Relaxed structures: Zr2Sn2SSe7

Biaxial strain was applied to Zr2Sn2SSe7 in the (100) plane. Positive strain is tensile. Indices refer to the conventional cell of the ordered crystal (Cm). The atoms and the rest of the lattice relaxed, so that the only stress is the imposed one.

Zr2Sn2SSe7 (Cm), -1.5% biaxial strain in the (100) plane, relaxed in PBE+D3(BJ) (GPAW):
{"group": "Cm", "cell": {"a": 24.879, "b": 3.69, "c": 6.581, "beta": 103.73}, "sites": [["S", "2a", 0.0622, 0, 0.3905], ["Se", "2a", 0.0671, 0.5, 0.9022], ["Se", "2a", 0.1821, 0.5, 0.3509], ["Se", "2a", 0.1828, 0, 0.8618], ["Se", "2a", 0.3167, 0.5, 0.1535], ["Se", "2a", 0.3169, 0, 0.6423], ["Se", "2a", 0.4339, 0, 0.118], ["Se", "2a", 0.4353, 0.5, 0.5896], ["Sn", "2a", 0.2497, 0.5, 0.7499], ["Sn", "2a", 0.496, 0.5, 0.9866], ["Zr", "2a", 0.0077, 0.5, 0.5015], ["Zr", "2a", 0.2495, 0, 0.2534]]}

Zr2Sn2SSe7 (Cm), -3% biaxial strain in the (100) plane, relaxed in PBE+D3(BJ) (GPAW):
{"group": "Cm", "cell": {"a": 25.256, "b": 3.634, "c": 6.481, "beta": 103.69}, "sites": [["S", "2a", 0.0627, 0, 0.3903], ["Se", "2a", 0.0674, 0.5, 0.9033], ["Se", "2a", 0.1817, 0.5, 0.3497], ["Se", "2a", 0.1825, 0, 0.8601], ["Se", "2a", 0.3165, 0.5, 0.1548], ["Se", "2a", 0.3167, 0, 0.6435], ["Se", "2a", 0.4341, 0, 0.1176], ["Se", "2a", 0.4355, 0.5, 0.5883], ["Sn", "2a", 0.2495, 0.5, 0.7501], ["Sn", "2a", 0.4965, 0.5, 0.9877], ["Zr", "2a", 0.0078, 0.5, 0.5014], ["Zr", "2a", 0.2492, 0, 0.2532]]}

Zr2Sn2SSe7 (Cm), -4.5% biaxial strain in the (100) plane, relaxed in PBE+D3(BJ) (GPAW):
{"group": "Cm", "cell": {"a": 25.497, "b": 3.578, "c": 6.381, "beta": 103.67}, "sites": [["S", "2a", 0.0631, 0, 0.3911], ["Se", "2a", 0.0682, 0.5, 0.9037], ["Se", "2a", 0.1811, 0.5, 0.3484], ["Se", "2a", 0.1819, 0, 0.8582], ["Se", "2a", 0.3167, 0.5, 0.1566], ["Se", "2a", 0.3169, 0, 0.6443], ["Se", "2a", 0.4339, 0, 0.1158], ["Se", "2a", 0.4352, 0.5, 0.5877], ["Sn", "2a", 0.2494, 0.5, 0.7504], ["Sn", "2a", 0.4974, 0.5, 0.9899], ["Zr", "2a", 0.0073, 0.5, 0.5013], ["Zr", "2a", 0.2488, 0, 0.2528]]}

Zr2Sn2SSe7 (Cm), -4.5% biaxial strain in the (100) plane, other dimensions held, relaxed in PBE+D3(BJ) (GPAW):
{"group": "Cm", "cell": {"a": 24.391, "b": 3.578, "c": 6.381, "beta": 103.36}, "sites": [["S", "2a", 0.0648, 0, 0.3922], ["Se", "2a", 0.0707, 0.5, 0.901], ["Se", "2a", 0.1788, 0.5, 0.3489], ["Se", "2a", 0.1799, 0, 0.8584], ["Se", "2a", 0.3194, 0.5, 0.1548], ["Se", "2a", 0.3197, 0, 0.6425], ["Se", "2a", 0.4315, 0, 0.115], ["Se", "2a", 0.4323, 0.5, 0.5914], ["Sn", "2a", 0.2498, 0.5, 0.7485], ["Sn", "2a", 0.4981, 0.5, 0.9935], ["Zr", "2a", 0.006, 0.5, 0.5012], ["Zr", "2a", 0.249, 0, 0.2525]]}
